Crystal record: Ta7Pt (I4/mmm)

This crystal was built from V7Pt (I4/mmm) by replacing V by Ta.

Method
Structure relaxed by r2SCAN in the program VASP. Relaxed separately: PBEsol (VASP) and the machine-learned potential MACE-MPA-0.

Computing times, on virtual CPUs of a shared AMD EPYC server
Method | k-points | One run
r2SCAN (VASP) | 9×9×9 | not given
r2SCAN (GPAW) | 9×9×9 | 10 min on 8 CPUs
PBEsol (VASP) | 9×9×9 | not given
MACE-MPA-0 | n/a | under 1 s on 1 CPU
One run is the wall time to compute the 8-atom cell from scratch, at fixed geometry with those k-points, plus any analysis of its bands, orbitals and charges, which differs between methods.

The density of states is a broadened average over interpolated bands, and can be 20% or more from the value at the Fermi level itself.

Structure
The crystal is tetragonal (I4/mmm). Its primitive cell in POSCAR format:
Ta7Pt
1.0
0 -4.6163 0
-4.6163 0 0
2.3081 -2.3081 -6.592
Ta Pt
7 1
Direct
0 0 0
0.2458 0.7542 0.5083
0.7542 0.2458 0.4917
0.6251 0.8749 0.7498
0.3749 0.1251 0.2502
0.1251 0.3749 0.7498
0.8749 0.6251 0.2502
0.5 0.5 0

Properties
Property | Method and value
Formation energy (eV/atom) | r2SCAN gives −0.208, PBEsol gives −0.198, MACE-MPA-0 gives −0.174
Volume per atom (Å³) | r2SCAN gives 17.56, PBEsol gives 17.19, MACE-MPA-0 gives 17.79
Bulk modulus (GPa) | MACE-MPA-0 gives 242
Density of states at E_F (states/eV per atom) | r2SCAN gives 0.68, PBEsol gives 0.69

It has no band gap in r2SCAN, and the states at the Fermi level are mainly Ta d.

Stability
At 0 K, MACE-MPA-0 finds no imaginary vibration in a supercell of 64 atoms.